Crystal record: K2Sn3Te5 (C2/m)

The starting structure is a calculated one from the Alexandria database (agm005595862).

How was it computed?
The geometry is from HSE06 (our DFT code, 420 eV cutoff) under symmetry constraints. Single-point runs followed with SCAN (VASP). Values from r2SCAN (our DFT code) and the machine-learned potential SevenNet-l3i5+D3(BJ) follow a separate relaxation.

Computing times, on virtual CPUs of a shared Intel Xeon server
Method | k-points | One run
HSE06 (our DFT code) | 6×6×6 | 62 s on 16 CPUs
r2SCAN (our DFT code) | 6×6×6 | 2.1 min on 2 CPUs
SCAN (VASP) | 6×6×6 | not given
SevenNet-l3i5+D3(BJ) | n/a | under 1 s on 1 CPU
One run is the wall time to compute the 10-atom cell from scratch, at fixed geometry with those k-points, plus any analysis of its bands, orbitals and charges, which differs between methods.

Spin-orbit coupling is left out of the properties listed below, though the crystal holds Te.

What does the calculation predict?
Property | Method and value
Band gap (eV) | HSE06 gives 0.32, r2SCAN gives 0.11, SCAN gives 0.10
Formation energy (eV/atom) | HSE06 gives −0.551, r2SCAN gives −0.584, SevenNet-l3i5+D3(BJ) gives −0.525
Volume per atom (Å³) | HSE06 gives 38.00, r2SCAN gives 37.80, SevenNet-l3i5+D3(BJ) gives 35.01
Bulk modulus (GPa) | SevenNet-l3i5+D3(BJ) gives 21
Shear modulus (GPa) | SevenNet-l3i5+D3(BJ) gives 10
Debye temperature from elasticity (K) | SevenNet-l3i5+D3(BJ) gives 139
Highest TO phonon at Γ (cm⁻¹) | SevenNet-l3i5+D3(BJ) gives 138

What is known of its stability?
At 0 K, PBEsol in our DFT code finds no imaginary vibration at the zone centre.

Where are the atoms?
The crystal is monoclinic (C2/m). Its primitive cell in fractional coordinates:
a, b, c = 4.504, 8.705, 10.464 Å; α, β, γ = 76.42°, 102.43°, 104.99°
K 0.8292 0.4125 0.2459
K 0.1708 0.5875 0.7541
Sn 0 0 0
Sn 0.5702 0.8164 0.324
Sn 0.4298 0.1836 0.676
Te 0.5 0.5 0.5
Te 0.8278 0.96 0.6955
Te 0.1722 0.04 0.3045
Te 0.5995 0.2679 0.9312
Te 0.4005 0.7321 0.0688

K has 7 Te at 3.62 to 3.81 Å.